Relaxed structures: Ga7AlSe8

One point defect at a time was put into Ga7AlSe8: Ga vacancy (site 2 of 7); Se-on-Ga antisite (site 6 of 7); Ga vacancy (site 7 of 7). The perfect cell has 48 atoms. Its lattice was held, and the atoms relaxed.

A neutral Ga vacancy (site 2 of 7) in Ga7AlSe8 (P3m1), 48-atom cell, relaxed in r2SCAN+D3(BJ):
{"group": "P31m", "cell": {"a": 6.499, "c": 32.263}, "sites": [["Al", "3c", 0, 0.6667, 0.7866], ["Ga", "1a", 0, 0, 0.2492], ["Ga", "2b", "1/3", "2/3", 0.2107], ["Ga", "2b", "1/3", "2/3", 0.2876], ["Ga", "3c", 0, 0.3332, 0.5274], ["Ga", "3c", 0, 0.3333, 0.4519], ["Ga", "3c", 0, 0.3336, 0.0443], ["Ga", "3c", 0, 0.3339, 0.9688], ["Ga", "3c", 0, 0.6667, 0.7094], ["Se", "1a", 0, 0, 0.08], ["Se", "1a", 0, 0, 0.9329], ["Se", "2b", "1/3", "2/3", 0.0803], ["Se", "2b", "1/3", "2/3", 0.9326], ["Se", "3c", 0, 0.2984, 0.3104], ["Se", "3c", 0, 0.2984, 0.1878], ["Se", "3c", 0, 0.3333, 0.8217], ["Se", "3c", 0, 0.3333, 0.6731], ["Se", "3c", 0, 0.6664, 0.4159], ["Se", "3c", 0, 0.6666, 0.5634]]}

A neutral Ga vacancy (site 2 of 7) in Ga7AlSe8 (P3m1), 48-atom cell, relaxed in rVV10:
{"group": "P31m", "cell": {"a": 6.65, "c": 32.18}, "sites": [["Al", "3c", 0, 0.6667, 0.2125], ["Ga", "1a", 0, 0, 0.7508], ["Ga", "2b", "1/3", "2/3", 0.711], ["Ga", "2b", "1/3", "2/3", 0.7905], ["Ga", "3c", 0, 0.3332, 0.4704], ["Ga", "3c", 0, 0.3334, 0.5477], ["Ga", "3c", 0, 0.3335, 0.9563], ["Ga", "3c", 0, 0.3337, 0.0336], ["Ga", "3c", 0, "2/3", 0.2909], ["Se", "1a", 0, 0, 0.0705], ["Se", "1a", 0, 0, 0.9196], ["Se", "2b", "1/3", "2/3", 0.0707], ["Se", "2b", "1/3", "2/3", 0.9194], ["Se", "3c", 0, 0.2999, 0.8146], ["Se", "3c", 0, 0.3, 0.6871], ["Se", "3c", 0, 0.3333, 0.1769], ["Se", "3c", 0, 0.3333, 0.3282], ["Se", "3c", 0, 0.6665, 0.5847], ["Se", "3c", 0, 0.6666, 0.4335]]}

A neutral Se-on-Ga antisite (site 6 of 7) in Ga7AlSe8 (P3m1), 48-atom cell, spin-polarized, relaxed in r2SCAN+D3(BJ):
48
Lattice="0 6.4993 0 -5.6286 3.2497 0 0 0 32.2633" pbc="T T T"
Ga -1.864 3.088 1.148
Ga -3.641 6.389 1.165
Ga -5.543 9.497 1.563
Se -3.643 4.231 2.419
Se -5.577 7.284 2.439
Se -1.835 7.467 2.45
Se -1.849 3.179 5.748
Se -3.723 6.429 5.748
Se -5.599 9.676 5.74
Al -5.601 5.345 6.87
Al -1.847 5.346 6.872
Al -3.725 8.596 6.873
Ga -5.603 5.349 9.352
Ga -1.849 5.353 9.354
Ga -3.729 8.603 9.354
Se -1.851 3.186 10.516
Se -3.728 6.435 10.516
Se -5.604 9.686 10.522
Se -3.753 2.179 13.815
Se -0.001 2.18 13.815
Se -1.877 5.429 13.815
Ga -0.001 0.013 14.968
Ga -1.877 3.263 14.968
Ga -3.753 6.513 14.968
Ga -0.003 0.019 17.397
Ga -1.88 3.269 17.397
Ga -3.756 6.519 17.397
Se -3.756 2.186 18.552
Se -0.004 2.186 18.552
Se -1.88 5.436 18.552
Se -0.035 0.079 21.813
Se -1.908 3.32 21.822
Se -3.779 6.573 21.822
Ga -1.906 1.157 22.983
Ga -3.786 4.404 22.971
Ga -0.03 4.412 22.963
Ga -1.904 1.162 25.417
Ga -3.796 4.409 25.399
Ga -0.034 4.426 25.389
Se -1.904 3.344 26.546
Se -3.798 6.575 26.546
Se -0.031 0.075 26.571
Se -2.231 1.419 29.506
Se -3.684 4.608 29.758
Se -0.057 4.46 30.185
Ga -2.073 3.261 30.972
Ga -3.578 6.633 30.996
Se -0.149 6.443 31.453

A neutral Se-on-Ga antisite (site 6 of 7) in Ga7AlSe8 (P3m1), 48-atom cell, spin-polarized, relaxed in rVV10:
48
Lattice="0 6.6504 0 -5.7594 3.3252 0 0 0 32.1801" pbc="T T T"
Ga -1.966 3.193 1.189
Ga -3.788 6.526 1.192
Ga -5.753 9.729 1.563
Se -3.805 4.33 2.488
Se -5.758 7.474 2.497
Se -1.944 7.654 2.493
Se -1.906 3.251 5.697
Se -3.822 6.577 5.697
Se -5.743 9.899 5.692
Al -5.743 5.468 6.827
Al -1.904 5.468 6.83
Al -3.824 8.793 6.831
Ga -5.744 5.473 9.341
Ga -1.903 5.476 9.344
Ga -3.826 8.801 9.344
Se -1.903 3.258 10.534
Se -3.825 6.583 10.534
Se -5.744 9.91 10.538
Se -3.842 2.23 13.725
Se -0.002 2.23 13.725
Se -1.922 5.555 13.725
Ga -0.002 0.014 14.904
Ga -1.922 3.339 14.904
Ga -3.842 6.664 14.904
Ga -0.004 0.02 17.381
Ga -1.924 3.346 17.381
Ga -3.844 6.671 17.381
Se -3.844 2.238 18.563
Se -0.004 2.238 18.563
Se -1.924 5.563 18.563
Se -0.022 0.075 21.698
Se -1.944 3.392 21.71
Se -3.858 6.717 21.709
Ga -1.94 1.175 22.891
Ga -3.864 4.501 22.89
Ga -0.022 4.51 22.876
Ga -1.932 1.183 25.372
Ga -3.873 4.508 25.37
Ga -0.022 4.527 25.352
Se -1.933 3.409 26.533
Se -3.872 6.732 26.535
Se -0.022 0.073 26.566
Se -2.18 1.431 29.472
Se -3.633 4.749 29.509
Se -0.016 4.545 30.046
Ga -2.115 3.393 30.883
Ga -3.662 6.734 30.888
Se -0.035 6.605 31.302

A neutral Ga vacancy (site 7 of 7) in Ga7AlSe8 (P3m1), 48-atom cell, relaxed in r2SCAN+D3(BJ):
{"group": "P31m", "cell": {"a": 6.499, "c": 32.263}, "sites": [["Al", "3c", 0, 0.3341, 0.7793], ["Ga", "1a", 0, 0, 0.037], ["Ga", "1a", 0, 0, 0.4978], ["Ga", "1a", 0, 0, 0.9615], ["Ga", "2b", "1/3", "2/3", 0.037], ["Ga", "2b", "1/3", "2/3", 0.4588], ["Ga", "2b", "1/3", "2/3", 0.5357], ["Ga", "2b", "1/3", "2/3", 0.9615], ["Ga", "3c", 0, 0.3339, 0.7021], ["Ga", "3c", 0, 0.666, 0.2182], ["Ga", "3c", 0, 0.6663, 0.2938], ["Se", "1a", 0, 0, 0.1824], ["Se", "1a", 0, 0, 0.3294], ["Se", "1a", 0, 0, 0.6662], ["Se", "1a", 0, 0, 0.8142], ["Se", "2b", "1/3", "2/3", 0.1821], ["Se", "2b", "1/3", "2/3", 0.3298], ["Se", "2b", "1/3", "2/3", 0.6657], ["Se", "2b", "1/3", "2/3", 0.8146], ["Se", "3c", 0, 0.2981, 0.436], ["Se", "3c", 0, 0.2983, 0.5586], ["Se", "3c", 0, 0.6667, 0.0729], ["Se", "3c", 0, 0.6667, 0.9254]]}

A neutral Ga vacancy (site 7 of 7) in Ga7AlSe8 (P3m1), 48-atom cell, relaxed in rVV10:
{"group": "P31m", "cell": {"a": 6.65, "c": 32.18}, "sites": [["Al", "3c", 0, 0.3338, 0.2186], ["Ga", "1a", 0, 0, 0.0399], ["Ga", "1a", 0, 0, 0.5016], ["Ga", "1a", 0, 0, 0.9626], ["Ga", "2b", "1/3", "2/3", 0.0399], ["Ga", "2b", "1/3", "2/3", 0.463], ["Ga", "2b", "1/3", "2/3", 0.5425], ["Ga", "2b", "1/3", "2/3", 0.9626], ["Ga", "3c", 0, 0.3337, 0.297], ["Ga", "3c", 0, 0.6662, 0.7836], ["Ga", "3c", 0, 0.6664, 0.7063], ["Se", "1a", 0, 0, 0.1831], ["Se", "1a", 0, 0, 0.334], ["Se", "1a", 0, 0, 0.6697], ["Se", "1a", 0, 0, 0.8205], ["Se", "2b", "1/3", "2/3", 0.1829], ["Se", "2b", "1/3", "2/3", 0.3343], ["Se", "2b", "1/3", "2/3", 0.6694], ["Se", "2b", "1/3", "2/3", 0.8207], ["Se", "3c", 0, 0.2993, 0.5662], ["Se", "3c", 0, 0.3, 0.4388], ["Se", "3c", 0, 0.6667, 0.0769], ["Se", "3c", 0, 0.6667, 0.9258]]}
